Computed properties of BaZrN2O8 (P-3m1)

This crystal was derived from BaZrP2O8 (P-3m1) by replacing P by N.

HSE06: hybrid DFT (our DFT code), gave the structure
r2SCAN: meta-GGA DFT (our DFT code), relaxed for itself
SevenNet-l3i5: machine-learned potential, relaxed for itself

Computing times, on virtual CPUs of a shared AMD EPYC server
Method | k-points | One run
HSE06 (our DFT code) | 5×5×3 | 34 s on 2 CPUs
r2SCAN (our DFT code) | 5×5×3 | 27 s on 1 CPU
mBJ (VASP) | 5×5×3 | not given
PBEsol0 (our DFT code) | 3×3×2 | 34 s on 1 CPU
HSE06+BSE (VASP) | 5×5×3 | not given
SevenNet-l3i5 | n/a | under 1 s on 1 CPU
One run is the wall time to compute the 12-atom cell from scratch, at fixed geometry with those k-points, plus any analysis of its bands, orbitals and charges, which differs between methods. Semilocal runs correct the energies, forces and stresses of PBEsol0 (our DFT code) for a coarse k-mesh, and a single run's time leaves them out. The time of a method with +BSE in its name includes its semilocal bands and screening, but not the run whose gap it borrows.

A machine-learned potential finds that this structure, once disturbed, distorts and gains at least 31 meV per atom.

The crystal is trigonal (P-3m1). Its primitive cell in extended XYZ format, in Å:
12
Lattice="4.9451 0 0 -2.4725 4.2825 0 0 0 7.6294" pbc="T T T"
O 0 2.855 0.729
O 2.473 1.428 6.9
O -1.105 3.493 2.511
O 3.578 0.789 5.119
O 0 1.579 2.511
O 2.473 2.704 5.119
O 1.105 3.493 2.511
O 1.367 0.789 5.119
N 0 2.855 2.045
N 2.473 1.428 5.585
Zr 0 0 3.815
Ba 0 0 0

Zr has 6 O at 2.05 Å; N has 4 O at 1.32 to 1.36 Å.

At 0 K, HSE06 finds it unstable, with imaginary vibration at the zone centre (down to 141i cm⁻¹).

Property | Method and value
Band gap (eV) | HSE06 gives 4.77, r2SCAN gives 3.41
Formation energy (eV/atom) | HSE06 gives −1.293, r2SCAN gives −1.372, SevenNet-l3i5 gives −1.304
Volume per atom (Å³) | HSE06 gives 13.46, r2SCAN gives 13.52, SevenNet-l3i5 gives 13.66
Bulk modulus (GPa) | SevenNet-l3i5 gives 91
Harmonic-mean electron mass (m_e) | r2SCAN gives 0.824
Highest TO phonon at Γ (cm⁻¹) | HSE06 gives 1141, r2SCAN gives 1098, SevenNet-l3i5 gives 1178

In HSE06 the gap is direct. Excitons were added by the Bethe-Salpeter equation (HSE06+BSE, in VASP), on PBEsol bands moved rigidly to the gap of HSE06. In tests, such excitons' binding energies lay up to 35% above those of published calculations. The ions are held still. In a polar crystal their screening weakens the real binding, at times severalfold if it is well under 1 eV. The equation's k-mesh and limited bands can put its refractive index 5% off, or 10% near the absorption edge. HSE06's gap is often 1 to 3 eV too narrow in a wide-gap crystal, and about 1 eV in a thin film, which puts the excitons too low by as much, and an index up to 15% too high. In HSE06+BSE, the lowest direct exciton's binding energy is 0.90 eV and the mean refractive index at 589 nm is 1.92. The binding energy counts from the smallest direct gap, and that exciton is dark or weak.